Computed properties of MgAlBr6 (Fm-3m)

This crystal was built from CaAlF6 (Fm-3m) by replacing F by Br, then replacing Ca by Mg.

Method
We optimised the atoms and lattice with plane-wave r2SCAN in VASP, keeping the symmetry. We then ran the hybrid HSE06 (VASP) on the result. For comparison we relaxed it with PBEsol (GPAW).

Computing times, on virtual CPUs of a shared Intel Xeon server
Method | k-points | One run
r2SCAN (VASP) | 6×6×6 | not given
r2SCAN (GPAW) | 6×6×6 | 2 min on 4 CPUs
PBEsol (GPAW) | 6×6×6 | 83 s on 2 CPUs
rSCAN (VASP) | 6×6×6 | not given
r2SCAN-L (VASP) | 6×6×6 | not given
HSE06 (VASP) | 6×6×6 | not given
HSEsol (VASP) | 6×6×6 | not given
One run is the wall time to compute the 8-atom cell from scratch, at fixed geometry with those k-points, plus any analysis of its bands, orbitals and charges, which differs between methods. HSE06 (VASP) takes its exact exchange from every second k-point along each axis. HSEsol (VASP) takes its exact exchange from every second k-point along each axis.

A machine-learned potential finds that this structure, once disturbed, distorts and gains at least 86 meV per atom. The formation energy's elemental references include the Br2 molecule. HSE06 tends to make a metal's bands too wide and its moments too large, so a GGA is often nearer to measurement. The density of states is a broadened average over interpolated bands, and can be 20% or more from the value at the Fermi level itself.

Structure
The crystal is cubic (Fm-3m). Its primitive cell in extended XYZ format, in Å:
8
Lattice="0 5.1232 5.1232 5.1232 0 5.1232 5.1232 5.1232 0" pbc="T T T"
Br 2.645 5.123 5.123
Br 7.601 5.123 5.123
Br 5.123 2.645 5.123
Br 5.123 7.601 5.123
Br 5.123 5.123 2.645
Br 5.123 5.123 7.601
Al 5.123 5.123 5.123
Mg 0 0 0

Properties
Formation energy (eV/atom): r2SCAN gives −1.115, PBEsol gives −1.015
Volume per atom (Å³): r2SCAN gives 33.62, PBEsol gives 33.28
Density of states at E_F (states/eV per atom): r2SCAN gives 0.73, HSE06 gives 0.65, PBEsol gives 0.72

It has no band gap in r2SCAN, and the states at the Fermi level are mainly Br p. It has none in HSE06 or HSEsol either.

Stability
At 0 K, local-orbital AM05 in the program SIESTA finds it unstable, with imaginary vibration at the zone centre (down to 43i cm⁻¹).